Relaxed structures: Zr6Co4GeSi5

One point defect at a time was put into Zr6Co4GeSi5: Si interstitial; O interstitial. The perfect cell has 48 atoms. Its lattice was held, and the atoms relaxed.

A neutral Si interstitial in Zr6Co4GeSi5 (Cm), 48-atom cell, relaxed in PBEsol:
49
Lattice="4.9504 -5.7434 0.0355 -4.9504 -5.7434 -0.0355 -0.0913 0 -12.9258" pbc="T T T"
Ge 1.128 -9.584 -12.454
Ge 1.128 -5.731 -12.454
Ge 0.92 -1.914 -12.392
Co -2.794 -5.824 -11.761
Co 2.156 -3.749 -11.725
Zr -0.811 -7.658 -11.506
Co 2.025 -7.658 -11.491
Zr -0.902 -3.838 -11.454
Zr 4.049 -5.734 -11.418
Si -1.523 -9.513 -9.668
Si -1.523 -5.803 -9.668
Zr 1.279 -5.242 -9.695
Zr -3.672 -4.33 -9.731
Si -1.542 -1.914 -9.654
Zr 1.32 -1.914 -9.677
Si 1.009 -7.658 -9.543
Zr 4.106 -5.735 -7.874
Zr -0.844 -3.837 -7.91
Zr -0.894 -7.658 -7.816
Co 2.073 -7.658 -7.563
Co -2.822 -5.75 -7.499
Co 2.128 -3.822 -7.463
Si 1.011 -9.591 -7.01
Si 1.011 -5.725 -7.01
Si 1.02 -1.914 -7.005
Si -1.185 -9.59 -5.876
Si -1.184 -5.726 -5.876
Si -1.197 -1.914 -5.903
Co -2.293 -3.822 -5.47
Co -2.274 -7.658 -5.421
Co 2.658 -5.751 -5.434
Zr 0.681 -7.658 -4.979
Zr -4.267 -5.766 -5.021
Zr 0.683 -3.807 -4.985
Si 1.552 -9.582 -3.295
Si 1.552 -5.733 -3.295
Zr -1.391 -9.556 -3.233
Zr -1.391 -5.76 -3.233
Zr -1.41 -1.914 -3.218
Si 1.566 -1.914 -3.225
Zr 0.732 -7.658 -1.535
Zr -4.229 -5.733 -1.536
Zr 0.721 -3.84 -1.501
Co -2.096 -3.85 -1.384
Co 2.854 -5.722 -1.349
Co -2.203 -7.658 -1.124
Si -1.166 -9.575 -0.565
Si -1.166 -5.741 -0.565
Si -1.346 -1.914 -0.487

A neutral Si interstitial in Zr6Co4GeSi5 (Cm), 48-atom cell, relaxed in r2SCAN:
49
Lattice="4.9696 -5.7831 0.0419 -4.9696 -5.7831 -0.0419 -0.1077 0 -13.0357" pbc="T T T"
Ge 1.13 -9.652 -12.561
Ge 1.13 -5.77 -12.561
Ge 0.91 -1.928 -12.493
Co -2.816 -5.872 -11.856
Co 2.153 -3.766 -11.814
Zr -0.832 -7.711 -11.597
Co 2.01 -7.711 -11.578
Zr -0.926 -3.861 -11.551
Zr 4.044 -5.777 -11.509
Zr 1.263 -5.291 -9.775
Zr -3.707 -4.348 -9.817
Zr 1.303 -1.928 -9.756
Si -1.56 -9.583 -9.75
Si -1.56 -5.839 -9.75
Si -1.578 -1.928 -9.736
Si 1.013 -7.711 -9.617
Zr -0.864 -3.865 -7.975
Zr -0.909 -7.711 -7.888
Zr 4.106 -5.774 -7.933
Co 2.067 -7.711 -7.617
Co -2.842 -5.791 -7.539
Co 2.127 -3.847 -7.497
Si 1.005 -9.662 -7.071
Si 1.005 -5.76 -7.071
Si 1.015 -1.928 -7.065
Si -1.198 -9.655 -5.925
Si -1.198 -5.766 -5.925
Si -1.213 -1.928 -5.949
Co -2.291 -7.711 -5.489
Co 2.659 -5.789 -5.5
Co -2.311 -3.849 -5.541
Zr -4.282 -5.806 -5.075
Zr 0.686 -7.711 -5.027
Zr 0.688 -3.832 -5.033
Zr -1.394 -9.619 -3.261
Si 1.563 -9.65 -3.328
Zr -1.394 -5.803 -3.261
Si 1.563 -5.772 -3.328
Zr -1.42 -1.928 -3.244
Si 1.572 -1.928 -3.248
Zr 0.742 -7.711 -1.551
Zr -4.235 -5.764 -1.551
Zr 0.735 -3.875 -1.509
Co 2.886 -5.765 -1.379
Co -2.084 -3.873 -1.421
Co -2.214 -7.711 -1.121
Si -1.184 -9.643 -0.57
Si -1.184 -5.778 -0.57
Si -1.364 -1.928 -0.492

A neutral O interstitial in Zr6Co4GeSi5 (Cm), 48-atom cell, relaxed in PBEsol:
49
Lattice="4.9504 -5.7434 0.0355 -4.9504 -5.7434 -0.0355 -0.0913 0 -12.9258" pbc="T T T"
Ge 1.001 -9.567 -12.389
Ge 1.001 -5.76 -12.389
Ge 1.084 -1.92 -12.429
Co 2.23 -7.663 -11.856
Co -2.853 -5.722 -11.697
Co 2.097 -3.861 -11.662
Zr -0.91 -7.663 -11.41
Zr 4.093 -5.729 -11.382
Zr -0.857 -3.854 -11.418
Zr 1.25 -9.516 -9.662
O 0.334 -7.663 -9.71
Zr 1.25 -5.811 -9.662
Si -1.58 -1.92 -9.669
Zr 1.275 -1.92 -9.681
Si -1.802 -5.673 -9.626
Si 3.148 -3.91 -9.591
Zr -0.828 -7.663 -7.945
Zr 4.137 -5.744 -7.883
Zr -0.813 -3.839 -7.919
Co -2.822 -5.749 -7.475
Co 2.195 -7.663 -7.393
Co 2.129 -3.834 -7.44
Si 1.059 -9.572 -6.994
Si 1.059 -5.754 -6.994
Si 1.05 -1.92 -7.003
Si -1.16 -9.574 -5.888
Si -1.16 -5.753 -5.888
Si -1.134 -1.92 -5.878
Co -2.257 -7.663 -5.44
Co 2.713 -5.751 -5.407
Co -2.237 -3.832 -5.443
Zr 0.706 -7.663 -4.98
Zr -4.237 -5.728 -5.002
Zr 0.714 -3.855 -4.966
Si 1.561 -1.92 -3.272
Zr -1.385 -9.572 -3.215
Si 1.597 -9.564 -3.238
Zr -1.385 -5.754 -3.215
Si 1.597 -5.762 -3.238
Zr -1.367 -1.92 -3.224
Zr 0.709 -7.663 -1.486
Zr -4.212 -5.738 -1.543
Zr 0.738 -3.845 -1.507
Co -2.107 -7.663 -1.329
Co -2.158 -3.8 -1.178
Co 2.792 -5.783 -1.143
Si -1.09 -1.92 -0.567
Si -1.218 -9.585 -0.523
Si -1.218 -5.741 -0.523

A neutral O interstitial in Zr6Co4GeSi5 (Cm), 48-atom cell, relaxed in r2SCAN:
49
Lattice="4.9696 -5.7831 0.0419 -4.9696 -5.7831 -0.0419 -0.1077 0 -13.0357" pbc="T T T"
Ge 1.113 -1.933 -12.557
Ge 0.993 -9.636 -12.494
Ge 0.993 -5.796 -12.494
Co 2.233 -7.716 -11.982
Co -2.904 -5.761 -11.747
Co 2.066 -3.889 -11.705
Zr -0.943 -7.716 -11.501
Zr 4.087 -5.764 -11.478
Zr -0.882 -3.885 -11.52
O 0.321 -7.716 -9.795
Si -1.592 -1.933 -9.761
Zr 1.267 -1.933 -9.77
Zr 1.238 -9.578 -9.743
Zr 1.238 -5.854 -9.743
Si -1.831 -5.705 -9.694
Si 3.139 -3.944 -9.652
Zr -0.849 -7.716 -8.016
Zr -0.834 -3.863 -7.979
Zr 4.135 -5.787 -7.937
Co -2.842 -5.79 -7.52
Co 2.128 -3.859 -7.478
Co 2.195 -7.716 -7.43
Si 1.055 -9.638 -7.059
Si 1.055 -5.795 -7.059
Si 1.047 -1.933 -7.068
Si -1.174 -9.637 -5.932
Si -1.174 -5.795 -5.932
Si -1.145 -1.933 -5.926
Co -2.275 -7.716 -5.513
Co 2.718 -5.792 -5.474
Co -2.252 -3.858 -5.516
Zr -4.251 -5.763 -5.054
Zr 0.714 -7.716 -5.033
Zr 0.718 -3.886 -5.012
Si 1.603 -9.625 -3.263
Si 1.603 -5.807 -3.263
Zr -1.367 -1.933 -3.252
Si 1.568 -1.933 -3.316
Zr -1.393 -9.645 -3.239
Zr -1.393 -5.788 -3.239
Zr -4.221 -5.781 -1.566
Zr 0.714 -7.716 -1.485
Zr 0.749 -3.868 -1.524
Co -2.071 -7.716 -1.412
Co -2.161 -3.81 -1.192
Co 2.808 -5.84 -1.15
Si -1.083 -1.933 -0.575
Si -1.258 -9.651 -0.517
Si -1.258 -5.782 -0.517
